Relaxed structures: Bi5SbSe4Te5

Biaxial strain was applied to Bi5SbSe4Te5 in the (001) plane. Positive strain is tensile. Indices refer to the conventional cell of the ordered crystal (Cm). The atoms and the rest of the lattice relaxed, so that the only stress is the imposed one.

Bi5SbSe4Te5 (Cm), -2.4% biaxial strain in the (001) plane, relaxed in PBE+D3(BJ) (VASP):
{"group": "Cm", "cell": {"a": 21.589, "b": 4.158, "c": 11.165, "beta": 115.11}, "sites": [["Bi", "2a", 0.1025, 0.5, 0.2123], ["Bi", "2a", 0.2388, 0.5, 0.8067], ["Bi", "2a", 0.2655, 0, 0.2003], ["Bi", "2a", 0.3962, 0, 0.7972], ["Bi", "2a", 0.4314, 0.5, 0.1959], ["Sb", "2a", 0.0676, 0, 0.7949], ["Se", "2a", 0.0212, 0.5, 0.3562], ["Se", "2a", 0.1926, 0, 0.3644], ["Se", "2a", 0.308, 0.5, 0.6383], ["Se", "2a", 0.335, 0, 0.0078], ["Te", "2a", 0.0013, 0, 0.998], ["Te", "2a", 0.1417, 0, 0.6255], ["Te", "2a", 0.1637, 0.5, 0.9956], ["Te", "2a", 0.3606, 0.5, 0.3828], ["Te", "2a", 0.4738, 0, 0.624]]}

Bi5SbSe4Te5 (Cm), -1.2% biaxial strain in the (001) plane, relaxed in PBE+D3(BJ) (VASP):
{"group": "Cm", "cell": {"a": 21.854, "b": 4.209, "c": 11.069, "beta": 115.69}, "sites": [["Bi", "2a", 0.1028, 0.5, 0.213], ["Bi", "2a", 0.2386, 0.5, 0.8061], ["Bi", "2a", 0.2654, 0, 0.2007], ["Bi", "2a", 0.3961, 0, 0.7974], ["Bi", "2a", 0.4317, 0.5, 0.1965], ["Sb", "2a", 0.0674, 0, 0.794], ["Se", "2a", 0.0213, 0.5, 0.3565], ["Se", "2a", 0.1929, 0, 0.3649], ["Se", "2a", 0.308, 0.5, 0.6388], ["Se", "2a", 0.3351, 0, 0.0076], ["Te", "2a", 0.0015, 0, 0.9982], ["Te", "2a", 0.1414, 0, 0.6245], ["Te", "2a", 0.1636, 0.5, 0.9956], ["Te", "2a", 0.3606, 0.5, 0.3828], ["Te", "2a", 0.4736, 0, 0.6235]]}

Bi5SbSe4Te5 (Cm), +1.2% biaxial strain in the (001) plane, relaxed in PBE+D3(BJ) (VASP):
{"group": "Cm", "cell": {"a": 22.385, "b": 4.312, "c": 10.888, "beta": 116.87}, "sites": [["Bi", "2a", 0.0676, 0, 0.8023], ["Bi", "2a", 0.1044, 0.5, 0.2026], ["Bi", "2a", 0.2349, 0.5, 0.7981], ["Bi", "2a", 0.2617, 0, 0.195], ["Bi", "2a", 0.3967, 0, 0.7862], ["Sb", "2a", 0.433, 0.5, 0.2076], ["Se", "2a", 0.1647, 0.5, 0.9926], ["Se", "2a", 0.1922, 0, 0.3604], ["Se", "2a", 0.3067, 0.5, 0.6345], ["Se", "2a", 0.4784, 0, 0.6436], ["Te", "2a", 0.0267, 0.5, 0.377], ["Te", "2a", 0.1393, 0, 0.6173], ["Te", "2a", 0.3365, 0, 0.0042], ["Te", "2a", 0.359, 0.5, 0.3768], ["Te", "2a", 0.4983, 0.5, 0.0019]]}

Bi5SbSe4Te5 (Cm), +2.4% biaxial strain in the (001) plane, relaxed in PBE+D3(BJ) (VASP):
{"group": "Cm", "cell": {"a": 22.65, "b": 4.363, "c": 10.795, "beta": 117.5}, "sites": [["Bi", "2a", 0.1036, 0.5, 0.2142], ["Bi", "2a", 0.2382, 0.5, 0.8044], ["Bi", "2a", 0.2649, 0, 0.2027], ["Bi", "2a", 0.3952, 0, 0.7974], ["Bi", "2a", 0.4328, 0.5, 0.1985], ["Sb", "2a", 0.0667, 0, 0.7914], ["Se", "2a", 0.0218, 0.5, 0.3566], ["Se", "2a", 0.1936, 0, 0.3659], ["Se", "2a", 0.3077, 0.5, 0.6398], ["Se", "2a", 0.3355, 0, 0.0072], ["Te", "2a", 0.0018, 0, 0.9981], ["Te", "2a", 0.1408, 0, 0.6225], ["Te", "2a", 0.1634, 0.5, 0.9958], ["Te", "2a", 0.3608, 0.5, 0.3828], ["Te", "2a", 0.4731, 0, 0.6226]]}

Bi5SbSe4Te5 (Cm), +2.4% biaxial strain in the (001) plane, other dimensions held, relaxed in PBE+D3(BJ) (VASP):
{"group": "Cm", "cell": {"a": 22.65, "b": 4.363, "c": 11.032, "beta": 116.82}, "sites": [["Bi", "2a", 0.1022, 0.5, 0.2096], ["Bi", "2a", 0.2393, 0.5, 0.8085], ["Bi", "2a", 0.2646, 0, 0.2008], ["Bi", "2a", 0.3963, 0, 0.8002], ["Bi", "2a", 0.4321, 0.5, 0.1958], ["Sb", "2a", 0.0673, 0, 0.7942], ["Se", "2a", 0.0201, 0.5, 0.3498], ["Se", "2a", 0.1913, 0, 0.3579], ["Se", "2a", 0.3095, 0.5, 0.6471], ["Se", "2a", 0.3355, 0, 0.0068], ["Te", "2a", 0.0015, 0, 0.9979], ["Te", "2a", 0.1428, 0, 0.6302], ["Te", "2a", 0.1635, 0.5, 0.9959], ["Te", "2a", 0.3598, 0.5, 0.3778], ["Te", "2a", 0.4742, 0, 0.6276]]}
